Crystal record: Zn3InGaSe6 (R3m)

This crystal was built from Zn3InGaO6 (R3m) by replacing O by Se.

Our DFT code relaxed the cell in r2SCAN, with our DFT code's soft PAW datasets, plane waves to 500 eV, Gaussian smearing of 0.02 eV. A copy was also relaxed with PBEsol (our DFT code) and the machine-learned potential MACE-MPA-0.

Computing times, on virtual CPUs of a shared AMD EPYC server
Method | k-points | One run
r2SCAN (our DFT code) | 7×7×7 | 3.3 min on 1 CPU
r2SCAN (VASP) | 7×7×7 | not given
PBEsol (our DFT code) | 7×7×7 | 1.8 min on 1 CPU
r2SCAN+D3(BJ) (our DFT code) | 7×7×7 | 1.7 min on 1 CPU
HSEsol (our DFT code) | 4×4×4 | 2.2 min on 4 CPUs
HSE06 (our DFT code) | 4×4×4 | 2.8 min on 4 CPUs
MACE-MPA-0 | n/a | under 1 s on 1 CPU
One run is the wall time to compute the 11-atom cell from scratch, at fixed geometry with those k-points, plus any analysis of its bands, orbitals and charges, which differs between methods. Semilocal runs correct the energies, forces and stresses of HSE06 (our DFT code) for a coarse k-mesh, and a single run's time leaves them out.

data_Zn3InGaSe6
_symmetry_space_group_name_H-M 'R3m'
_symmetry_Int_Tables_number 160
_cell_length_a 3.991
_cell_length_b 3.991
_cell_length_c 57.443
_cell_angle_alpha 90
_cell_angle_beta 90
_cell_angle_gamma 120
loop_
_atom_site_label
_atom_site_fract_x
_atom_site_fract_y
_atom_site_fract_z
Se1 0 0 0.0575
Se2 0 0 0.1736
Se3 0 0 0.3407
Se4 0 0 0.4496
Se5 0 0 0.5641
Se6 0 0 0.9493
Zn1 0 0 0.9937
Zn2 0 0 0.132
Zn3 0 0 0.5227
Ga1 0 0 0.4068
In1 0 0 0.2578

Zn has 4 Se at 2.38 to 2.55 Å; In has 6 Se at 2.71 to 2.78 Å; Ga has 4 Se at 2.46 to 2.48 Å.

Property | Method and value
Formation energy (eV/atom) | r2SCAN gives −0.712, PBEsol gives −0.550, MACE-MPA-0 gives −0.596
Volume per atom (Å³) | r2SCAN gives 24.01, PBEsol gives 23.50, MACE-MPA-0 gives 25.57
Bulk modulus (GPa) | PBEsol gives 55
Shear modulus (GPa) | PBEsol gives 20
Debye temperature from elasticity (K) | PBEsol gives 223
Highest TO phonon at Γ (cm⁻¹) | PBEsol gives 259, MACE-MPA-0 gives 244

It has no band gap in r2SCAN. It has none in HSE06 either.

At 0 K, PBEsol finds no imaginary vibration at the zone centre, though MACE-MPA-0 finds it unstable against strain.